Relaxed structures: Ba2CuO2Br

In Ba2CuO2Br, every Cu atom was replaced by Ag or Au. Each began in the structure of Ba2CuO2Br, and the atoms and the lattice relaxed within its symmetry.

Ba2CuO2Br (R-3m), relaxed in r2SCAN (VASP):
{"group": "R-3m", "cell": {"a": 4.302, "c": 29.334}, "sites": [["Ba", "6c", 0, 0, 0.2485], ["Br", "3b", 0, 0, 0.5], ["Cu", "3a", 0, 0, 0], ["O", "6c", 0, 0, 0.0613]]}

Ba2CuO2Br (R-3m), relaxed in vdW-DF2 (VASP):
{"group": "R-3m", "cell": {"a": 4.388, "c": 30.162}, "sites": [["Ba", "6c", 0, 0, 0.2481], ["Br", "3b", 0, 0, 0.5], ["Cu", "3a", 0, 0, 0], ["O", "6c", 0, 0, 0.0614]]}

Ba2CuO2Br (R-3m), relaxed in PBEsol+U (SIESTA):
{"group": "R-3m", "cell": {"a": 4.233, "c": 29.114}, "sites": [["Ba", "6c", 0, 0, 0.2474], ["Br", "3b", 0, 0, 0.5], ["Cu", "3a", 0, 0, 0], ["O", "6c", 0, 0, 0.062]]}

Ba2AgO2Br (R-3m), relaxed in r2SCAN (VASP):
{"group": "R-3m", "cell": {"a": 4.274, "c": 30.797}, "sites": [["Ag", "3a", 0, 0, 0], ["Ba", "6c", 0, 0, 0.245], ["Br", "3b", 0, 0, 0.5], ["O", "6c", 0, 0, 0.0657]]}

Ba2AgO2Br (R-3m), relaxed in PBEsol (VASP):
{"group": "R-3m", "cell": {"a": 4.232, "c": 30.356}, "sites": [["Ag", "3a", 0, 0, 0], ["Ba", "6c", 0, 0, 0.2447], ["Br", "3b", 0, 0, 0.5], ["O", "6c", 0, 0, 0.0661]]}

Ba2AgO2Br (R-3m), relaxed in PBEsol+U (SIESTA):
{"group": "R-3m", "cell": {"a": 4.213, "c": 30.473}, "sites": [["Ag", "3a", 0, 0, 0], ["Ba", "6c", 0, 0, 0.2441], ["Br", "3b", 0, 0, 0.5], ["O", "6c", 0, 0, 0.0663]]}

Ba2AuO2Br (R-3m), relaxed in PBEsol (VASP):
{"group": "R-3m", "cell": {"a": 4.292, "c": 29.543}, "sites": [["Au", "3a", 0, 0, 0], ["Ba", "6c", 0, 0, 0.246], ["Br", "3b", 0, 0, 0.5], ["O", "6c", 0, 0, 0.0675]]}

Ba2AuO2Br (R-3m), relaxed in vdW-DF2 (VASP):
{"group": "R-3m", "cell": {"a": 4.424, "c": 30.836}, "sites": [["Au", "3a", 0, 0, 0], ["Ba", "6c", 0, 0, 0.2458], ["Br", "3b", 0, 0, 0.5], ["O", "6c", 0, 0, 0.0673]]}

Ba2AuO2Br (R-3m), relaxed in PBEsol+U (SIESTA):
{"group": "R-3m", "cell": {"a": 4.278, "c": 29.476}, "sites": [["Au", "3a", 0, 0, 0], ["Ba", "6c", 0, 0, 0.2456], ["Br", "3b", 0, 0, 0.5], ["O", "6c", 0, 0, 0.068]]}
